Relaxed structures: Bi2Se2Te

The amount of S in a sheet of Bi2Se2Te was varied, by putting it in place of one Se atom (3-fold site) in cells of 35, 20 and 10 atoms. In each cell the atoms and the in-plane lattice relaxed.

A sheet of Bi2Se2Te, relaxed in HSE06 (our DFT code):
5
Lattice="-2.1102 3.6549 0 -2.1102 -3.6549 0 0 0 20.2033" pbc="T T F"
Se -2.11 -1.218 6.567
Bi 0 0 8.06
Se -2.11 1.218 9.968
Bi -2.11 -1.218 11.859
Te 0 0 13.64

A sheet of Bi2Se2Te, relaxed in LDA (GPAW):
5
Lattice="-2.0736 3.5916 0 -2.0736 -3.5916 0 0 0 20.2033" pbc="T T F"
Se -2.074 -1.197 6.582
Bi 0 0 8.092
Se -2.074 1.197 9.97
Bi -2.074 -1.197 11.828
Te 0 0 13.622

A sheet of Bi2Se2Te, relaxed in r2SCAN+D4 (our DFT code):
5
Lattice="-2.109 3.653 0 -2.109 -3.653 0 0 0 20.2033" pbc="T T F"
Se -2.109 -1.218 6.55
Bi 0 0 8.056
Se -2.109 1.218 9.966
Bi -2.109 -1.218 11.863
Te 0 0 13.659

S substituting for Se (3-fold site) in a sheet of Bi2Se2Te, 7.14% S, relaxed in HSE06 (our DFT code):
35
Lattice="-8.4293 -7.2999 0 10.5366 -3.65 0 0 0 20.2033" pbc="T T F"
Se -2.098 -8.519 6.558
Se 2.095 -8.522 6.557
Se -4.217 -4.857 6.558
Se 0.001 -4.853 6.557
Se 4.226 -4.875 6.557
Se 2.1 -1.224 6.558
S 8.429 -4.867 6.751
Bi -4.215 -7.3 8.043
Bi -0.003 -7.289 8.042
Bi 4.207 -7.308 8.042
Bi 2.118 -3.652 8.042
Bi 6.349 -3.664 8.061
Bi 10.511 -3.666 8.061
Bi -2.109 -3.62 8.061
Se 0.001 -9.729 9.966
Se -6.333 -6.098 9.956
Se -2.114 -6.067 9.956
Se 2.107 -6.083 9.973
Se 6.318 -6.085 9.966
Se 0.003 -2.436 9.966
Se 4.232 -2.435 9.956
Bi -2.109 -8.515 11.855
Bi 2.111 -8.513 11.855
Bi -4.215 -4.868 11.855
Bi 0.001 -4.872 11.855
Bi 4.209 -4.865 11.855
Bi 8.429 -4.867 11.86
Bi 2.109 -1.216 11.855
Te -4.215 -7.3 13.64
Te 0.002 -7.302 13.64
Te 4.215 -7.298 13.64
Te -2.113 -3.653 13.638
Te 2.105 -3.651 13.64
Te 6.322 -3.644 13.638
Te 0.005 -0.003 13.638

S substituting for Se (3-fold site) in a sheet of Bi2Se2Te, 7.14% S, relaxed in PBEsol (our DFT code):
35
Lattice="-8.3627 -7.2423 0 10.4534 -3.6212 0 0 0 20.2033" pbc="T T F"
Se -2.083 -8.454 6.553
Se 2.079 -8.456 6.552
Se -4.181 -4.819 6.553
Se 0 -4.815 6.552
Se 4.193 -4.835 6.552
Se 2.083 -1.211 6.553
S 8.363 -4.828 6.738
Bi -4.181 -7.242 8.06
Bi -0.003 -7.233 8.062
Bi 4.175 -7.25 8.062
Bi -2.091 -3.594 8.073
Bi 2.1 -3.623 8.062
Bi 6.296 -3.634 8.073
Bi 10.43 -3.635 8.073
Se 0.001 -9.649 9.97
Se -6.281 -6.047 9.958
Se -2.097 -6.021 9.958
Se 2.091 -6.035 9.969
Se 6.265 -6.038 9.97
Se 0.006 -2.419 9.97
Se 4.197 -2.416 9.958
Bi -2.091 -8.446 11.837
Bi 2.094 -8.447 11.839
Bi -4.184 -4.831 11.837
Bi 0 -4.832 11.839
Bi 4.178 -4.827 11.839
Bi 8.363 -4.828 11.839
Bi 2.094 -1.208 11.837
Te -4.181 -7.242 13.647
Te 0.001 -7.244 13.647
Te 4.183 -7.24 13.647
Te -2.096 -3.623 13.643
Te 2.088 -3.621 13.647
Te 6.273 -3.616 13.643
Te 0.004 -0.003 13.643

S substituting for Se (3-fold site) in a sheet of Bi2Se2Te, 7.14% S, relaxed in r2SCAN (our DFT code):
35
Lattice="-8.463 -7.3292 0 10.5788 -3.6646 0 0 0 20.2033" pbc="T T F"
Se -2.106 -8.554 6.543
Se 2.103 -8.557 6.542
Se -4.233 -4.876 6.543
Se 0 -4.872 6.542
Se 4.244 -4.894 6.542
Se 2.108 -1.228 6.543
S 8.463 -4.886 6.732
Bi -4.232 -7.329 8.034
Bi -0.004 -7.319 8.034
Bi 4.224 -7.338 8.034
Bi 2.127 -3.667 8.034
Bi 6.374 -3.679 8.052
Bi 10.553 -3.681 8.052
Bi -2.117 -3.635 8.052
Se 0.001 -9.767 9.965
Se -6.358 -6.121 9.954
Se -2.123 -6.092 9.954
Se 2.116 -6.108 9.97
Se 6.342 -6.11 9.965
Se 0.004 -2.446 9.965
Se 4.249 -2.445 9.954
Bi -2.117 -8.549 11.863
Bi 2.119 -8.547 11.863
Bi -4.232 -4.888 11.863
Bi 0.001 -4.891 11.863
Bi 4.227 -4.885 11.863
Bi 8.463 -4.886 11.867
Bi 2.118 -1.221 11.863
Te -4.232 -7.329 13.659
Te 0.002 -7.331 13.658
Te 4.232 -7.327 13.658
Te -2.121 -3.668 13.656
Te 2.114 -3.665 13.658
Te 6.347 -3.659 13.656
Te 0.005 -0.003 13.656

S substituting for Se (3-fold site) in a sheet of Bi2Se2Te, 7.14% S, relaxed in r2SCAN+D4 (our DFT code):
35
Lattice="-8.4243 -7.2957 0 10.5304 -3.6478 0 0 0 20.2033" pbc="T T F"
Se -2.097 -8.516 6.541
Se 2.094 -8.519 6.54
Se -4.213 -4.854 6.541
Se 4.225 -4.871 6.54
Se 0 -4.849 6.54
Se 2.097 -1.221 6.541
S 8.424 -4.864 6.729
Bi -4.212 -7.296 8.039
Bi -0.004 -7.286 8.039
Bi 4.205 -7.304 8.039
Bi 2.116 -3.65 8.039
Bi 6.343 -3.661 8.055
Bi 10.506 -3.663 8.055
Bi -2.107 -3.619 8.055
Se 0.001 -9.721 9.966
Se -6.328 -6.093 9.955
Se -2.113 -6.065 9.955
Se 2.106 -6.08 9.969
Se 6.312 -6.082 9.966
Se 0.005 -2.436 9.966
Se 4.228 -2.433 9.955
Bi -2.107 -8.509 11.859
Bi 2.109 -8.509 11.86
Bi -4.213 -4.866 11.859
Bi 0.001 -4.868 11.86
Bi 4.208 -4.862 11.86
Bi 8.424 -4.864 11.864
Bi 2.108 -1.216 11.859
Te -4.212 -7.296 13.66
Te 0.002 -7.297 13.66
Te 4.213 -7.293 13.66
Te -2.111 -3.65 13.657
Te 2.104 -3.648 13.66
Te 6.318 -3.642 13.657
Te 0.005 -0.003 13.657

S substituting for Se (3-fold site) in a sheet of Bi2Se2Te, 12.5% S, relaxed in HSE06 (our DFT code):
20
Lattice="-4.2079 7.2883 0 -4.2079 -7.2883 0 0 0 20.2033" pbc="T T F"
Se -4.214 -4.856 6.547
Se -6.312 -1.221 6.547
Se -4.202 2.433 6.547
S -2.104 -1.215 6.739
Bi -2.104 3.644 8.027
Bi -2.104 -3.62 8.053
Bi -4.187 -0.012 8.053
Bi -0.021 -0.012 8.053
Se -6.312 1.215 9.94
Se -4.203 -2.427 9.963
Se -2.104 1.209 9.963
Se -4.213 4.862 9.963
Bi -2.104 -1.215 11.849
Bi -4.205 -4.861 11.856
Bi -6.312 -1.211 11.856
Bi -4.211 2.428 11.856
Te -8.414 0.001 13.642
Te -4.21 0.001 13.642
Te -6.312 3.642 13.642
Te -2.104 3.644 13.637

S substituting for Se (3-fold site) in a sheet of Bi2Se2Te, 12.5% S, relaxed in PBEsol (our DFT code):
20
Lattice="-4.1746 7.2306 0 -4.1746 -7.2306 0 0 0 20.2033" pbc="T T F"
Se -4.178 -4.818 6.542
Se -6.262 -1.209 6.542
Se -4.171 2.412 6.542
S -2.087 -1.205 6.726
Bi -2.087 -3.594 8.067
Bi -4.156 -0.011 8.067
Bi -0.019 -0.011 8.067
Bi -2.087 3.615 8.056
Se -6.262 1.205 9.942
Se -4.174 -2.41 9.964
Se -2.087 1.204 9.964
Se -4.176 4.821 9.964
Bi -4.173 -4.822 11.836
Bi -6.262 -1.203 11.836
Bi -2.087 -1.205 11.839
Bi -4.177 2.409 11.836
Te -8.347 0.001 13.647
Te -4.177 0.001 13.647
Te -6.262 3.613 13.647
Te -2.087 3.615 13.642

S substituting for Se (3-fold site) in a sheet of Bi2Se2Te, 12.5% S, relaxed in r2SCAN (our DFT code):
20
Lattice="-4.2248 7.3176 0 -4.2248 -7.3176 0 0 0 20.2033" pbc="T T F"
Se -4.23 -4.875 6.533
Se -6.337 -1.226 6.533
Se -4.22 2.442 6.533
S -2.112 -1.22 6.72
Bi -2.112 -3.635 8.044
Bi -4.204 -0.012 8.044
Bi -0.021 -0.012 8.044
Bi -2.112 3.659 8.021
Se -6.337 1.22 9.938
Se -4.221 -2.437 9.961
Se -2.112 1.215 9.961
Se -4.229 4.881 9.961
Bi -4.222 -4.88 11.863
Bi -6.337 -1.216 11.863
Bi -2.112 -1.22 11.859
Bi -4.228 2.438 11.863
Te -8.448 0.001 13.66
Te -4.227 0.001 13.66
Te -6.337 3.657 13.66
Te -2.112 3.659 13.655

S substituting for Se (3-fold site) in a sheet of Bi2Se2Te, 12.5% S, relaxed in r2SCAN+D4 (our DFT code):
20
Lattice="-4.2055 7.2842 0 -4.2055 -7.2842 0 0 0 20.2033" pbc="T T F"
Se -4.21 -4.853 6.53
Se -6.308 -1.219 6.53
Se -4.201 2.431 6.53
S -2.103 -1.214 6.718
Bi -2.103 -3.619 8.047
Bi -4.186 -0.011 8.047
Bi -0.02 -0.011 8.047
Bi -2.103 3.642 8.027
Se -6.308 1.214 9.94
Se -4.203 -2.426 9.962
Se -2.103 1.211 9.962
Se -4.208 4.858 9.962
Bi -4.203 -4.857 11.859
Bi -6.308 -1.211 11.859
Bi -2.103 -1.214 11.856
Bi -4.208 2.427 11.859
Te -8.409 0.001 13.662
Te -4.207 0.001 13.662
Te -6.308 3.64 13.662
Te -2.103 3.642 13.656

S substituting for Se (3-fold site) in a sheet of Bi2Se2Te, 25% S, relaxed in HSE06 (our DFT code):
10
Lattice="-6.3 -3.6373 0 2.1001 -3.6375 0 0 0 20.2033" pbc="T T F"
Se -4.208 -4.855 6.531
S -2.091 -1.207 6.725
Bi -2.08 -3.626 8.041
Bi -0.023 -0.013 8.016
Se -4.192 -2.42 9.937
Se -0.006 -2.428 9.961
Bi -2.103 -1.214 11.844
Bi -4.197 -4.848 11.854
Te -6.298 -3.636 13.637
Te -2.101 -3.638 13.642

S substituting for Se (3-fold site) in a sheet of Bi2Se2Te, 25% S, relaxed in PBEsol (our DFT code):
10
Lattice="-6.2494 -3.6081 0 2.0837 -3.6091 0 0 0 20.2033" pbc="T T F"
Se -4.171 -4.814 6.527
S -2.078 -1.2 6.712
Bi -2.066 -3.599 8.049
Bi -0.02 -0.012 8.04
Se -4.164 -2.404 9.94
Se 0 -2.406 9.962
Bi -4.163 -4.81 11.832
Bi -2.085 -1.204 11.833
Te -6.248 -3.607 13.643
Te -2.084 -3.609 13.65

S substituting for Se (3-fold site) in a sheet of Bi2Se2Te, 25% S, relaxed in r2SCAN (our DFT code):
10
Lattice="-6.3247 -3.6516 0 2.1085 -3.652 0 0 0 20.2033" pbc="T T F"
Se -4.224 -4.873 6.517
S -2.1 -1.213 6.706
Bi -2.089 -3.641 8.031
Bi -0.023 -0.013 8.009
Se -4.209 -2.43 9.936
Se -0.004 -2.437 9.96
Bi -4.213 -4.867 11.86
Bi -2.111 -1.219 11.854
Te -6.323 -3.651 13.655
Te -2.11 -3.653 13.661

S substituting for Se (3-fold site) in a sheet of Bi2Se2Te, 25% S, relaxed in LDA (GPAW):
10
Lattice="-6.19 -3.5738 0 2.0641 -3.575 0 0 0 20.2033" pbc="T T F"
Se -4.131 -4.769 6.548
S -2.059 -1.189 6.731
Bi -2.048 -3.566 8.064
Bi -0.02 -0.012 8.054
Se -4.124 -2.381 9.942
Se 0 -2.383 9.963
Bi -4.124 -4.764 11.818
Bi -2.065 -1.192 11.82
Te -6.188 -3.573 13.621
Te -2.064 -3.575 13.627

S substituting for Se (3-fold site) in a sheet of Bi2Se2Te, 25% S, relaxed in r2SCAN+D4 (our DFT code):
10
Lattice="-6.2957 -3.6348 0 2.099 -3.6356 0 0 0 20.2033" pbc="T T F"
Se -4.203 -4.851 6.514
S -2.092 -1.208 6.703
Bi -2.081 -3.625 8.034
Bi -0.021 -0.012 8.015
Se -4.192 -2.42 9.937
Se -0.003 -2.425 9.959
Bi -4.194 -4.845 11.856
Bi -2.101 -1.213 11.851
Te -6.294 -3.634 13.657
Te -2.099 -3.636 13.663
